Relaxed structures: CsCNS

Films of CsCNS with (100) faces were cut to different thicknesses. Each has the bulk's composition, and bare surfaces. The in-plane lattice was held at the bulk's, and all atoms relaxed.

The (100) surface of CsCNS (Pnma), 4.1 Å film, relaxed in r2SCAN:
8
Lattice="6.3103 0 0 0 8.4111 0 0 0 16.4848" pbc="T T F"
S 1.578 6.142 6.337
C 1.578 4.658 7.012
N 1.578 3.591 7.515
Cs 4.733 4.904 7.908
Cs 1.578 0.698 8.577
N 4.733 7.796 8.97
C 4.733 0.453 9.472
S 4.733 1.936 10.148

The (100) surface of CsCNS (Pnma), 4.1 Å film, relaxed in PBE:
8
Lattice="6.5968 0 0 0 8.5106 0 0 0 16.4848" pbc="T T F"
S 1.649 6.206 6.449
C 1.649 4.701 7.108
N 1.649 3.612 7.584
Cs 4.948 5.003 7.787
Cs 1.649 0.748 8.698
N 4.948 7.868 8.9
C 4.948 0.446 9.377
S 4.948 1.95 10.036

The (100) surface of CsCNS (Pnma), 8.2 Å film, relaxed in r2SCAN:
16
Lattice="6.3103 0 0 0 8.4111 0 0 0 20.5951" pbc="T T F"
S 1.578 5.433 6.516
Cs 1.578 0.568 7.677
C 1.578 4.357 7.737
N 4.733 8.347 8.125
N 1.578 3.581 8.628
Cs 4.733 5.215 8.782
C 4.733 0.702 9.021
S 4.733 1.787 10.243
S 1.578 6.624 10.352
C 1.578 7.709 11.574
Cs 1.578 3.196 11.813
N 4.733 4.83 11.967
N 1.578 0.064 12.47
C 4.733 4.054 12.858
Cs 4.733 7.844 12.919
S 4.733 2.978 14.079

The (100) surface of CsCNS (Pnma), 8.2 Å film, relaxed in PBE:
16
Lattice="6.5968 0 0 0 8.5106 0 0 0 20.5951" pbc="T T F"
S 1.649 5.418 6.552
Cs 1.649 0.474 7.703
C 1.649 4.31 7.761
N 4.948 8.456 8.084
N 1.649 3.504 8.636
Cs 4.948 5.292 8.745
C 4.948 0.739 8.969
S 4.948 1.842 10.187
S 1.649 6.669 10.408
C 1.649 7.772 11.626
Cs 1.649 3.219 11.85
N 4.948 5.007 11.959
N 1.649 0.055 12.511
C 4.948 4.2 12.834
Cs 4.948 8.036 12.892
S 4.948 3.093 14.043

The (100) surface of CsCNS (Pnma), 12.3 Å film, relaxed in r2SCAN:
24
Lattice="6.3103 0 0 0 8.4111 0 0 0 24.7055" pbc="T T F"
S 1.578 5.592 6.541
Cs 1.578 0.69 7.763
C 1.578 4.519 7.762
N 4.733 8.28 8.09
N 1.578 3.743 8.654
Cs 4.733 5.215 8.847
C 4.733 0.629 8.993
S 4.733 1.706 10.22
S 1.578 6.832 10.528
C 1.578 7.926 11.742
Cs 1.578 3.322 11.783
N 4.733 4.483 12.065
N 1.578 0.277 12.641
Cs 4.733 7.528 12.922
C 4.733 3.721 12.964
S 4.733 2.626 14.178
S 1.578 5.912 14.486
C 1.578 4.834 15.713
Cs 1.578 1.009 15.859
N 4.733 7.949 16.051
N 1.578 4.075 16.615
C 4.733 0.314 16.944
Cs 4.733 4.896 16.943
S 4.733 1.387 18.164

The (100) surface of CsCNS (Pnma), 12.3 Å film, relaxed in PBE:
24
Lattice="6.5968 0 0 0 8.5106 0 0 0 24.7055" pbc="T T F"
S 1.649 5.597 6.541
Cs 1.649 0.629 7.803
C 1.649 4.511 7.766
N 4.948 8.321 8.003
N 1.649 3.719 8.655
Cs 4.948 5.231 8.68
C 4.948 0.617 8.877
S 4.948 1.741 10.075
S 1.649 7.007 10.648
Cs 1.649 3.454 11.83
N 4.948 4.631 11.94
C 1.649 8.108 11.868
N 1.649 0.376 12.766
C 4.948 3.852 12.837
Cs 4.948 7.709 12.875
S 4.948 2.751 14.057
S 1.649 5.996 14.631
C 1.649 4.873 15.829
Cs 1.649 0.976 16.026
N 4.948 7.974 16.05
N 1.649 4.066 16.703
C 4.948 0.255 16.94
Cs 4.948 4.884 16.902
S 4.948 1.341 18.165

The (100) surface of CsCNS (Pnma), 12.3 Å film, relaxed in r2SCAN+D3(BJ)-ATM:
24
Lattice="6.2455 0 0 0 8.3748 0 0 0 24.7055" pbc="T T F"
S 1.561 5.569 6.548
Cs 1.561 0.695 7.752
C 1.561 4.5 7.77
N 4.684 8.248 8.115
N 1.561 3.727 8.666
Cs 4.684 5.194 8.886
C 4.684 0.626 9.024
S 4.684 1.697 10.256
S 1.561 6.796 10.512
C 1.561 7.891 11.724
Cs 1.561 3.302 11.78
N 4.684 4.464 12.082
N 1.561 0.277 12.624
Cs 4.684 7.49 12.925
C 4.684 3.704 12.982
S 4.684 2.608 14.194
S 1.561 5.884 14.45
C 1.561 4.814 15.682
Cs 1.561 1.007 15.82
N 4.684 7.915 16.039
N 1.561 4.061 16.59
C 4.684 0.312 16.935
Cs 4.684 4.882 16.953
S 4.684 1.382 18.157
